Relaxed structures: Ba2Zn2AsSbF2

In Ba2Zn2AsSbF2, every As atom was replaced by P or Bi. Each began in the structure of Ba2Zn2AsSbF2, and the atoms and the lattice relaxed within its symmetry.

Ba2Zn2AsSbF2 (P4mm), relaxed in LDA (GPAW):
{"group": "P4mm", "cell": {"a": 4.255, "c": 9.396}, "sites": [["As", "1b", 0.5, 0.5, 0.8323], ["Ba", "1a", 0, 0, 0.0004], ["Ba", "1b", 0.5, 0.5, 0.3169], ["F", "2c", 0, 0.5, 0.1606], ["Sb", "1a", 0, 0, 0.5078], ["Zn", "2c", 0, 0.5, 0.6792]]}

Ba2Zn2AsSbF2 (P4mm), relaxed in r2SCANh (VASP):
{"group": "P4mm", "cell": {"a": 4.33, "c": 9.719}, "sites": [["As", "1b", 0.5, 0.5, 0.8289], ["Ba", "1a", 0, 0, 0.0046], ["Ba", "1b", 0.5, 0.5, 0.3159], ["F", "2c", 0, 0.5, 0.162], ["Sb", "1a", 0, 0, 0.509], ["Zn", "2c", 0, 0.5, 0.6772]]}

Ba2Zn2AsSbF2 (P4mm), relaxed in vdW-DF-cx (SIESTA):
{"group": "P4mm", "cell": {"a": 4.323, "c": 9.408}, "sites": [["As", "1b", 0.5, 0.5, 0.8359], ["Ba", "1a", 0, 0, 0.0008], ["Ba", "1b", 0.5, 0.5, 0.3171], ["F", "2c", 0, 0.5, 0.1607], ["Sb", "1a", 0, 0, 0.5033], ["Zn", "2c", 0, 0.5, 0.6792]]}

Ba2Zn2PSbF2 (P4mm), relaxed in PBEsol (our DFT code):
{"group": "P4mm", "cell": {"a": 4.245, "c": 9.523}, "sites": [["Ba", "1a", 0, 0, 0.9964], ["Ba", "1b", 0.5, 0.5, 0.3159], ["F", "2c", 0, 0.5, 0.1587], ["P", "1b", 0.5, 0.5, 0.8277], ["Sb", "1a", 0, 0, 0.5103], ["Zn", "2c", 0, 0.5, 0.6846]]}

Ba2Zn2PSbF2 (P4mm), relaxed in LDA (GPAW):
{"group": "P4mm", "cell": {"a": 4.2, "c": 9.427}, "sites": [["Ba", "1a", 0, 0, 0.9958], ["Ba", "1b", 0.5, 0.5, 0.317], ["F", "2c", 0, 0.5, 0.1586], ["P", "1b", 0.5, 0.5, 0.8269], ["Sb", "1a", 0, 0, 0.5111], ["Zn", "2c", 0, 0.5, 0.6844]]}

Ba2Zn2PSbF2 (P4mm), relaxed in TM (VASP):
{"group": "P4mm", "cell": {"a": 4.257, "c": 9.498}, "sites": [["Ba", "1a", 0, 0, 0.9967], ["Ba", "1b", 0.5, 0.5, 0.3203], ["F", "2c", 0, 0.5, 0.161], ["P", "1b", 0.5, 0.5, 0.8272], ["Sb", "1a", 0, 0, 0.5088], ["Zn", "2c", 0, 0.5, 0.681]]}

Ba2Zn2PSbF2 (P4mm), relaxed in HSE06 (our DFT code):
{"group": "P4mm", "cell": {"a": 4.294, "c": 9.752}, "sites": [["Ba", "1a", 0, 0, 0], ["Ba", "1b", 0.5, 0.5, 0.3153], ["F", "2c", 0, 0.5, 0.1591], ["P", "1b", 0.5, 0.5, 0.8254], ["Sb", "1a", 0, 0, 0.5119], ["Zn", "2c", 0, 0.5, 0.683]]}

Ba2Zn2PSbF2 (P4mm), relaxed in r2SCANh (our DFT code):
{"group": "P4mm", "cell": {"a": 4.282, "c": 9.715}, "sites": [["Ba", "1a", 0, 0, 0.9994], ["Ba", "1b", 0.5, 0.5, 0.3154], ["F", "2c", 0, 0.5, 0.159], ["P", "1b", 0.5, 0.5, 0.8249], ["Sb", "1a", 0, 0, 0.5128], ["Zn", "2c", 0, 0.5, 0.6832]]}

Ba2Zn2PSbF2 (P4mm), relaxed in vdW-DF-cx (SIESTA):
{"group": "P4mm", "cell": {"a": 4.274, "c": 9.431}, "sites": [["Ba", "1a", 0, 0, 0.9962], ["Ba", "1b", 0.5, 0.5, 0.3174], ["F", "2c", 0, 0.5, 0.1588], ["P", "1b", 0.5, 0.5, 0.8292], ["Sb", "1a", 0, 0, 0.5068], ["Zn", "2c", 0, 0.5, 0.6848]]}

Ba2Zn2BiSbF2 (P4mm), relaxed in PBEsol (our DFT code):
{"group": "P4mm", "cell": {"a": 4.449, "c": 9.585}, "sites": [["Ba", "1a", 0, 0, 0.0229], ["Ba", "1b", 0.5, 0.5, 0.3194], ["Bi", "1b", 0.5, 0.5, 0.8388], ["F", "2c", 0, 0.5, 0.1687], ["Sb", "1a", 0, 0, 0.4949], ["Zn", "2c", 0, 0.5, 0.6618]]}

Ba2Zn2BiSbF2 (P4mm), relaxed in LDA (GPAW):
{"group": "P4mm", "cell": {"a": 4.402, "c": 9.448}, "sites": [["Ba", "1a", 0, 0, 0.0217], ["Ba", "1b", 0.5, 0.5, 0.3199], ["Bi", "1b", 0.5, 0.5, 0.8383], ["F", "2c", 0, 0.5, 0.1689], ["Sb", "1a", 0, 0, 0.4957], ["Zn", "2c", 0, 0.5, 0.6618]]}

Ba2Zn2BiSbF2 (P4mm), relaxed in r2SCAN+SOC (our DFT code):
{"group": "P4mm", "cell": {"a": 4.494, "c": 9.755}, "sites": [["Ba", "1a", 0, 0, 0.0227], ["Ba", "1b", 0.5, 0.5, 0.3172], ["Bi", "1b", 0.5, 0.5, 0.8371], ["F", "2c", 0, 0.5, 0.168], ["Sb", "1a", 0, 0, 0.4988], ["Zn", "2c", 0, 0.5, 0.6625]]}

Ba2Zn2BiSbF2 (P4mm), relaxed in vdW-DF-cx (SIESTA):
{"group": "P4mm", "cell": {"a": 4.481, "c": 9.41}, "sites": [["Ba", "1a", 0, 0, 0.0212], ["Ba", "1b", 0.5, 0.5, 0.3198], ["Bi", "1b", 0.5, 0.5, 0.8431], ["F", "2c", 0, 0.5, 0.1685], ["Sb", "1a", 0, 0, 0.4913], ["Zn", "2c", 0, 0.5, 0.6622]]}
